Relaxed structures: Cd2MgSe3

A uniaxial stress strained Cd2MgSe3 along [1-100]. Positive strain is tensile. Indices refer to the conventional cell of the ordered crystal (P3m1). On the cubic axes of the simpler crystal in which Mg and Cd aren't told apart, [1-100] is of the type <211>. The atoms and the rest of the lattice relaxed, so that the only stress is the imposed one.

Cd2MgSe3 (P3m1), +1.5% uniaxial strain along [1-100], relaxed in PBEsol (GPAW):
{"group": "Cm", "cell": {"a": 7.503, "b": 4.238, "c": 10.375, "beta": 90.6}, "sites": [["Cd", "2a", 0.3324, 0, 0.3363], ["Cd", "2a", 0.4988, 0.5, 0.9973], ["Mg", "2a", 0.1658, 0.5, 0.6638], ["Se", "2a", 0.0011, 0, 0.2506], ["Se", "2a", 0.1676, 0.5, 0.9119], ["Se", "2a", 0.3343, 0, 0.5901]]}

Cd2MgSe3 (P3m1), +3% uniaxial strain along [1-100], relaxed in PBEsol (GPAW):
{"group": "Cm", "cell": {"a": 7.614, "b": 4.209, "c": 10.335, "beta": 91.16}, "sites": [["Cd", "2a", 0.3315, 0, 0.3357], ["Cd", "2a", 0.4978, 0.5, 0.9967], ["Mg", "2a", 0.1649, 0.5, 0.6633], ["Se", "2a", 0.0021, 0, 0.2511], ["Se", "2a", 0.1684, 0.5, 0.9124], ["Se", "2a", 0.3352, 0, 0.5907]]}

Cd2MgSe3 (P3m1), +4.5% uniaxial strain along [1-100], relaxed in PBEsol (GPAW):
{"group": "Cm", "cell": {"a": 7.726, "b": 4.182, "c": 10.291, "beta": 91.67}, "sites": [["Cd", "2a", 0.3307, 0, 0.3351], ["Cd", "2a", 0.4967, 0.5, 0.996], ["Mg", "2a", 0.1642, 0.5, 0.6628], ["Se", "2a", 0.0031, 0, 0.2517], ["Se", "2a", 0.1692, 0.5, 0.913], ["Se", "2a", 0.3361, 0, 0.5914]]}

Cd2MgSe3 (P3m1), +4.5% uniaxial strain along [1-100], other dimensions held, relaxed in PBEsol (GPAW):
{"group": "Cm", "cell": {"a": 7.725, "b": 4.268, "c": 10.413, "beta": 90.0}, "sites": [["Cd", "2a", 0.3306, 0, 0.665], ["Cd", "2a", 0.4974, 0.5, 0.0035], ["Mg", "2a", 0.1644, 0.5, 0.3365], ["Se", "2a", 0.0026, 0, 0.7485], ["Se", "2a", 0.1695, 0.5, 0.0868], ["Se", "2a", 0.3355, 0, 0.4096]]}
